Relaxed structures: WMoS2Se2

The amount of N in WMoS2Se2 was varied, by putting it in place of one S atom (site 3 of 4) in cells of 24 and 12 atoms. In each cell the atoms and the lattice relaxed.

WMoS2Se2 (Pm), relaxed in PBE+D3(BJ) (VASP):
{"group": "Pm", "cell": {"a": 5.565, "b": 3.216, "c": 12.483, "beta": 90.47}, "sites": [["Mo", "1a", 0.6751, 0, 0.2465], ["Mo", "1b", 0.8248, 0.5, 0.7488], ["S", "1a", 0.3355, 0, 0.1243], ["S", "1a", 0.6605, 0, 0.6255], ["S", "1b", 0.8354, 0.5, 0.1217], ["S", "1b", 0.8397, 0.5, 0.3708], ["Se", "1a", 0.3418, 0, 0.3837], ["Se", "1a", 0.6654, 0, 0.887], ["Se", "1b", 0.1579, 0.5, 0.6124], ["Se", "1b", 0.1639, 0.5, 0.8844], ["W", "1a", 0.3329, 0, 0.7483], ["W", "1b", 0.167, 0.5, 0.2465]]}

N substituting for S (site 3 of 4) in WMoS2Se2 (Pm), 12.5% N, spin-polarized, relaxed in PBE+D3(BJ) (VASP):
24
Lattice="-5.5444 3.2057 0.0421 5.5444 3.2057 -0.0421 0.0979 -3.2057 -12.4824" pbc="T T T"
S -0.812 -1.602 -10.965
S 1.952 0 -10.953
S -0.812 1.602 -10.965
S -3.587 0 -10.917
W 1.025 -1.605 -9.415
Mo -1.705 0 -9.402
Mo 3.837 0 -9.442
W 1.025 1.605 -9.415
S -0.795 1.603 -7.854
S 4.749 1.603 -7.896
Se 1.989 0 -7.706
Se 2 3.206 -7.704
Se 0.875 1.612 -4.889
Se -4.669 1.594 -4.847
S -1.864 3.206 -4.701
N 3.655 3.206 -4.181
Mo -1.017 1.517 -3.177
W -3.694 3.206 -3.174
W 1.935 3.206 -3.204
Mo -1.017 4.894 -3.177
Se 0.902 1.607 -1.519
Se -1.842 3.206 -1.463
Se 0.902 4.804 -1.519
Se 3.685 3.206 -1.344

N substituting for S (site 3 of 4) in WMoS2Se2 (Pm), 25% N, relaxed in PBE+D3(BJ) (VASP):
12
Lattice="0 -3.188 0 -5.5169 0 0.0644 0.1471 0 -12.5447" pbc="T T T"
S -0.761 -1.594 -11.034
S -3.528 0 -10.974
Mo -1.647 0 -9.463
W -4.444 -1.594 -9.42
S -0.736 -1.594 -7.915
Se -3.47 0 -7.705
Se -4.626 -1.594 -4.886
N -1.83 0 -4.162
Mo -1.069 -1.594 -3.242
W -3.601 0 -3.197
Se -4.647 -1.594 -1.536
Se -1.861 0 -1.347
